Crystal record: Mg2GeSiAs4 (I-42m)

This crystal was derived from Zn2GeSiAs4 (I-42m) by replacing Zn by Cd, then replacing Cd by Mg.

We optimised the atoms and lattice with plane-wave r2SCAN, keeping the symmetry. For comparison we relaxed it with the hybrid HSE06, PBEsol and the machine-learned potential PET-MAD-S 1.6.

Computing times, on virtual CPUs of a shared AMD EPYC server
Method | k-points | One run
r2SCAN | 9×9×9 | 2.5 min on 1 CPU
PBEsol | 9×9×9 | 1.8 min on 1 CPU
HSE06 | 9×9×9 | 73 s on 16 CPUs
PET-MAD-S 1.6 | n/a | under 1 s on 1 CPU
One run is the wall time to compute the 8-atom cell from scratch, at fixed geometry with those k-points, plus any analysis of its bands, orbitals and charges, which differs between methods.

The crystal is tetragonal (I-42m). Its primitive cell in extended XYZ format, in Å:
8
Lattice="-2.8039 2.8039 6.0916 2.8039 -2.8039 6.0916 2.8039 2.8039 -6.0916" pbc="T T T"
Si 0 0 6.092
Mg 2.804 0 3.046
Mg 0 2.804 3.046
Ge 0 0 0
As 1.36 -1.36 4.684
As 1.444 1.444 1.408
As -1.36 1.36 4.684
As 1.36 1.36 7.499

Mg has 4 As at 2.57 Å; Si has 4 As at 2.38 Å; Ge has 4 As at 2.48 Å.

At 0 K, r2SCAN finds no imaginary vibration at the zone centre.

Property | r2SCAN | HSE06 | PBEsol | PET-MAD-S 1.6
Band gap (eV) | 0.14 | 0.52 | 0.00 | n/a
Formation energy (eV/atom) | −0.321 | −0.304 | −0.186 | −0.320
Volume per atom (Å³) | 23.95 | 23.98 | 23.90 | 24.14
Bulk modulus (GPa) | n/a | n/a | 59 | 57
Harmonic-mean electron mass (m_e) | n/a | 0.086 | n/a | n/a
Shear modulus (GPa) | n/a | n/a | 21 | 29
Highest TO phonon at Γ (cm⁻¹) | 399 | n/a | 387 | 390

The r2SCAN gap is so narrow that the bands may be crossed or inverted. r2SCAN+SOC in a DFT program has no result, as its electronic state failed the program's own checks.